Crystal record: BaAuGa (Pnma)

BaAuGa was modelled from BaAuSn (P-6m2) by relaxing it anew from a structure of space group Pnma, then replacing Sn by Ga.

How was it computed?
Structure relaxed by r2SCAN in our DFT code. Relaxed separately: the hybrid HSE06 (our DFT code) and PBEsol (our DFT code).

Computing times, on virtual CPUs of a shared AMD EPYC server
Method | k-points | One run
r2SCAN (our DFT code) | 4×6×4 | 2 min on 1 CPU
r2SCAN (GPAW) | 4×6×4 | not given
PBEsol (our DFT code) | 4×6×4 | 67 s on 1 CPU
mBEEF (VASP) | 4×6×4 | not given
r2SCAN+SOC (our DFT code) | 4×6×4 | 89 s on 4 CPUs
HSE06 (our DFT code) | 4×6×4 | 68 s on 8 CPUs
HISS (our DFT code) | 4×6×4 | 78 s on 8 CPUs
One run is the wall time to compute the 12-atom cell from scratch, at fixed geometry with those k-points, plus any analysis of its bands, orbitals and charges, which differs between methods.

HSE06 tends to make a metal's bands too wide and its moments too large, so a GGA is often nearer to measurement. The density of states is a broadened average over interpolated bands, and can be 20% or more from the value at the Fermi level itself.

What does the calculation predict?
Formation energy (eV/atom): r2SCAN gives −0.638, HSE06 gives −0.583, PBEsol gives −0.606
Volume per atom (Å³): r2SCAN gives 25.95, HSE06 gives 26.21, PBEsol gives 24.74
Density of states within 0.4 eV of E_F (states/eV per atom): r2SCAN gives 0.47, HSE06 gives 0.35, PBEsol gives 0.54

It has no band gap in r2SCAN. It has none in HSE06 or HISS either.

What has been measured?
A sample of this composition has been made, with a cell that fits P213 (quoted by Matar et al., 2017).

What is known of its stability?
At 0 K, the machine-learned potential PET-MAD-S 1.6 finds no imaginary vibration in a supercell of 24 atoms.

Where are the atoms?
The crystal is orthorhombic (Pnma). Its primitive cell in POSCAR format:
BaAuGa
1.0
7.8848 0 0
0 5.0435 0
0 0 7.8292
Ga Ba Au
4 4 4
Direct
0.6557 0.25 0.0797
0.3443 0.75 0.9203
0.8443 0.75 0.5797
0.1557 0.25 0.4203
0.5182 0.25 0.6794
0.4818 0.75 0.3206
0.9818 0.75 0.1794
0.0182 0.25 0.8206
0.8144 0.25 0.3881
0.1856 0.75 0.6119
0.6856 0.75 0.8881
0.3144 0.25 0.1119